Relaxed structures: AgCu2

In AgCu2, one Ag atom in 9 was replaced by Cd or Au. All runs used one cell of 27 atoms, in which the atoms and the lattice relaxed.

Au substituting for Ag in AgCu2 (P-3m1), 1 in 9, relaxed in r2SCAN (VASP):
{"group": "R-3m", "cell": {"a": 8.175, "c": 19.106}, "sites": [["Ag", "6c", 0, 0, 0.3328], ["Ag", "18f", 0, 0.3345, 0], ["Au", "3a", 0, 0, 0], ["Cu", "18h", 0.1104, 0.2208, 0.5505], ["Cu", "18h", 0.1105, 0.5553, 0.8835], ["Cu", "18h", 0.1109, 0.5555, 0.5507]]}

Au substituting for Ag in AgCu2 (P-3m1), 1 in 9, relaxed in PBEsol (VASP):
{"group": "R-3m", "cell": {"a": 8.097, "c": 19.032}, "sites": [["Ag", "6c", 0, 0, 0.333], ["Ag", "18f", 0, 0.3344, 0], ["Au", "3a", 0, 0, 0], ["Cu", "18h", 0.1106, 0.2211, 0.5509], ["Cu", "18h", 0.1107, 0.5554, 0.8839], ["Cu", "18h", 0.1109, 0.5555, 0.5511]]}
